Relaxed structures: GaSe

In GaSe, one Ga atom in 16 was replaced by B, W or Ir. All runs used one cell of 32 atoms, in which the atoms and the lattice relaxed.

B substituting for Ga in GaSe (P63/mmc), 1 in 16, relaxed in r2SCAN+D3(BJ):
{"group": "P3m1", "cell": {"a": 7.451, "c": 16.011}, "sites": [["B", "1a", 0, 0, 0.1716], ["Ga", "1a", 0, 0, 0.3043], ["Ga", "1c", "2/3", "1/3", 0.6749], ["Ga", "1c", "2/3", "1/3", 0.827], ["Ga", "3d", 0.1665, 0.3331, 0.8263], ["Ga", "3d", 0.1666, 0.3331, 0.6747], ["Ga", "3d", 0.5027, 0.0054, 0.3263], ["Ga", "3d", 0.5057, 0.0113, 0.1758], ["Se", "1a", 0, 0, 0.6017], ["Se", "1a", 0, 0, 0.8992], ["Se", "1c", "2/3", "1/3", 0.0961], ["Se", "1c", "2/3", "1/3", 0.4027], ["Se", "3d", 0.0002, 0.5001, 0.6019], ["Se", "3d", 0.0009, 0.5005, 0.8995], ["Se", "3d", 0.1502, 0.3004, 0.1128], ["Se", "3d", 0.1608, 0.3217, 0.3901]]}

B substituting for Ga in GaSe (P63/mmc), 1 in 16, relaxed in rVV10:
{"group": "P3m1", "cell": {"a": 7.625, "c": 15.993}, "sites": [["B", "1a", 0, 0, 0.169], ["Ga", "1a", 0, 0, 0.3032], ["Ga", "1c", "2/3", "1/3", 0.6734], ["Ga", "1c", "2/3", "1/3", 0.8287], ["Ga", "3d", 0.1666, 0.3332, 0.8277], ["Ga", "3d", 0.1666, 0.3332, 0.673], ["Ga", "3d", 0.5017, 0.0035, 0.3285], ["Ga", "3d", 0.5054, 0.0109, 0.1749], ["Se", "1a", 0, 0, 0.5984], ["Se", "1a", 0, 0, 0.9021], ["Se", "1c", "2/3", "1/3", 0.0937], ["Se", "1c", "2/3", "1/3", 0.4053], ["Se", "3d", 0.0001, 0.5, 0.5986], ["Se", "3d", 0.0014, 0.5007, 0.9028], ["Se", "3d", 0.1485, 0.2969, 0.1099], ["Se", "3d", 0.16, 0.32, 0.3933]]}

W substituting for Ga in GaSe (P63/mmc), 1 in 16, spin-polarized, relaxed in r2SCAN+D3(BJ):
{"group": "P3m1", "cell": {"a": 7.529, "c": 16.053}, "sites": [["Ga", "1a", 0, 0, 0.3137], ["Ga", "1c", "2/3", "1/3", 0.6742], ["Ga", "1c", "2/3", "1/3", 0.8256], ["Ga", "3d", 0.0034, 0.5017, 0.3307], ["Ga", "3d", 0.1669, 0.3337, 0.6744], ["Ga", "3d", 0.1671, 0.3342, 0.8258], ["Ga", "3d", 0.5015, 0.003, 0.1795], ["Se", "1a", 0, 0, 0.6034], ["Se", "1a", 0, 0, 0.8969], ["Se", "1c", "2/3", "1/3", 0.106], ["Se", "1c", "2/3", "1/3", 0.3995], ["Se", "3d", 0, 0.5, 0.6028], ["Se", "3d", 0.1631, 0.3261, 0.398], ["Se", "3d", 0.1716, 0.3433, 0.0999], ["Se", "3d", 0.5002, 0.0005, 0.8977], ["W", "1a", 0, 0, 0.1543]]}

W substituting for Ga in GaSe (P63/mmc), 1 in 16, spin-polarized, relaxed in rVV10:
{"group": "P3m1", "cell": {"a": 7.716, "c": 16.026}, "sites": [["Ga", "1a", 0, 0, 0.3112], ["Ga", "1c", "2/3", "1/3", 0.6724], ["Ga", "1c", "2/3", "1/3", 0.8272], ["Ga", "3d", 0.003, 0.5015, 0.3343], ["Ga", "3d", 0.1668, 0.3337, 0.6725], ["Ga", "3d", 0.1672, 0.3345, 0.8272], ["Ga", "3d", 0.5025, 0.005, 0.1794], ["Se", "1a", 0, 0, 0.6], ["Se", "1a", 0, 0, 0.8997], ["Se", "1c", "2/3", "1/3", 0.1029], ["Se", "1c", "2/3", "1/3", 0.4051], ["Se", "3d", 0.1614, 0.3229, 0.4009], ["Se", "3d", 0.1699, 0.3398, 0.0962], ["Se", "3d", 0.5, 0, 0.5993], ["Se", "3d", 0.5003, 0.0006, 0.9009], ["W", "1a", 0, 0, 0.1489]]}

Ir substituting for Ga in GaSe (P63/mmc), 1 in 16, spin-polarized, relaxed in r2SCAN+D3(BJ):
32
Lattice="7.5372 -0.0026 -0.0005 -3.7708 6.5261 0.0005 -0.0011 0.0006 15.9191" pbc="T T T"
Se 3.751 4.353 1.615
Se 1.931 1.054 1.684
Se 5.596 1.069 1.699
Se -0.02 4.399 1.699
Ir 0.003 2.167 2.49
Ga 3.753 2.223 2.832
Ga -1.941 5.418 2.832
Ga 1.904 5.419 2.829
Ga -0.013 2.177 4.905
Ga 3.753 2.196 5.238
Ga -1.918 5.431 5.239
Ga 1.886 5.429 5.236
Se 1.812 1.123 6.261
Se 5.698 1.122 6.256
Se -0.015 4.284 6.257
Se 3.753 4.352 6.416
Se -0.001 2.17 9.59
Se 3.767 2.166 9.581
Se -1.884 5.434 9.582
Se 1.879 5.433 9.582
Ga 1.884 1.081 10.732
Ga 5.651 1.08 10.732
Ga -0.002 4.346 10.732
Ga 3.766 4.344 10.726
Ga 1.886 1.08 13.161
Ga 5.649 1.079 13.161
Ga -0.002 4.348 13.162
Ga 3.766 4.344 13.16
Se -0.001 2.169 14.303
Se 3.768 2.17 14.311
Se -1.887 5.432 14.312
Se 1.882 5.431 14.312

Ir substituting for Ga in GaSe (P63/mmc), 1 in 16, spin-polarized, relaxed in rVV10:
32
Lattice="7.715 0.0002 0.0002 -3.8574 6.6815 -0.0002 0.0004 -0.0002 15.9214" pbc="T T T"
Se 1.963 1.088 1.644
Se 5.745 1.089 1.644
Se -0.003 4.494 1.643
Se 3.854 4.451 1.58
Ir -0.004 2.224 2.456
Ga 3.854 2.261 2.811
Ga -1.965 5.546 2.811
Ga 1.958 5.546 2.811
Ga -0.003 2.223 4.916
Ga 3.854 2.237 5.271
Ga -1.944 5.558 5.27
Ga 1.937 5.558 5.271
Se 1.863 1.146 6.317
Se 5.845 1.146 6.317
Se -0.003 4.378 6.317
Se 3.854 4.451 6.466
Se -0.008 2.226 9.541
Se 3.849 2.223 9.53
Se -1.934 5.569 9.53
Se 1.918 5.569 9.53
Ga 1.922 1.112 10.707
Ga 5.776 1.112 10.707
Ga -0.008 4.456 10.707
Ga 3.849 4.454 10.7
Ga 1.924 1.111 13.184
Ga 5.774 1.111 13.184
Ga -0.008 4.458 13.184
Ga 3.849 4.454 13.183
Se -0.008 2.227 14.346
Se 3.849 2.228 14.362
Se -1.939 5.566 14.362
Se 1.922 5.566 14.362
